Hf2Nb2Mo2C5 (Cm)

The starting structure is that of Nb6C5 (C2/m), with 1/3 of the Nb replaced by Mo and 1/3 of the Nb replaced by Hf in one ordered arrangement.

PBEsol: plane-wave DFT (Quantum ESPRESSO), gave the structure
SevenNet-0: machine-learned potential, relaxed for itself

Computing times, on virtual CPUs of a shared server
Method | k-points | One run
PBEsol (Quantum ESPRESSO) | 7×7×6 | 4.4 min on 16 CPUs
r2SCAN+rVV10 (VASP) | 7×7×6 | not given
SevenNet-0 | n/a | under 1 s on 1 CPU
One run is the wall time to compute the 11-atom cell from scratch, at fixed geometry with those k-points, plus any analysis of its bands, orbitals and charges, which differs between methods.

The density of states is a broadened average over interpolated bands, and can be 20% or more from the value at the Fermi level itself. The formation energy's elemental references include diamond-cubic C.

data_Hf2Nb2Mo2C5
_symmetry_space_group_name_H-M 'Cm'
_symmetry_Int_Tables_number 8
_cell_length_a 5.505
_cell_length_b 9.318
_cell_length_c 5.501
_cell_angle_alpha 90
_cell_angle_beta 110.46
_cell_angle_gamma 90
loop_
_atom_site_label
_atom_site_fract_x
_atom_site_fract_y
_atom_site_fract_z
C1 0.5041 0 0.506
C2 0.0024 0.3382 0.9975
C3 0.4995 0.3345 0.5025
Nb1 0.2394 0.3227 0.7448
Mo1 0.2767 0 0.7326
Mo2 0.7333 0 0.2783
Hf1 0.2517 0.1713 0.2468

Property | PBEsol | SevenNet-0
Formation energy (eV/atom) | −0.601 | −0.568
Bulk modulus (GPa) | n/a | 233
Density of states within 0.4 eV of E_F (states/eV per atom) | 0.35 | n/a

At 0 K, SevenNet-0 finds no imaginary vibration in a supercell of 44 atoms.